Relaxed structures: TaWSSe3

In TaWSSe3, one Ta atom in 4 was replaced by V or Sb. All runs used one cell of 24 atoms, in which the atoms and the lattice relaxed.

V substituting for Ta in TaWSSe3 (P3m1), 1 in 4, spin-polarized, relaxed in PBE+D3(BJ) (VASP):
{"group": "P3m1", "cell": {"a": 6.604, "c": 12.533}, "sites": [["S", "1a", 0, 0, 0.1228], ["S", "3d", 0.5001, 0.0001, 0.1226], ["Se", "1a", 0, 0, 0.3777], ["Se", "1c", "2/3", "1/3", 0.6161], ["Se", "1c", "2/3", "1/3", 0.8884], ["Se", "3d", 0.0001, 0.5, 0.3779], ["Se", "3d", 0.1625, 0.325, 0.8872], ["Se", "3d", 0.1626, 0.3253, 0.6171], ["Ta", "3d", 0.0037, 0.5018, 0.7525], ["V", "1a", 0, 0, 0.7521], ["W", "1c", "2/3", "1/3", 0.2429], ["W", "3d", 0.1667, 0.3334, 0.2428]]}

Sb substituting for Ta in TaWSSe3 (P3m1), 1 in 4, relaxed in PBE+D3(BJ) (VASP):
{"group": "P3m1", "cell": {"a": 6.696, "c": 12.646}, "sites": [["S", "1a", 0, 0, 0.1247], ["S", "3d", 0.5002, 0.0004, 0.1248], ["Sb", "1a", 0, 0, 0.7545], ["Se", "1a", 0, 0, 0.3753], ["Se", "1c", "2/3", "1/3", 0.6204], ["Se", "1c", "2/3", "1/3", 0.8832], ["Se", "3d", 0.1768, 0.3537, 0.6096], ["Se", "3d", 0.1782, 0.3565, 0.8954], ["Se", "3d", 0.5002, 0.0004, 0.3753], ["Ta", "3d", 0.0117, 0.5059, 0.7519], ["W", "1c", "2/3", "1/3", 0.2427], ["W", "3d", 0.1667, 0.3333, 0.2428]]}
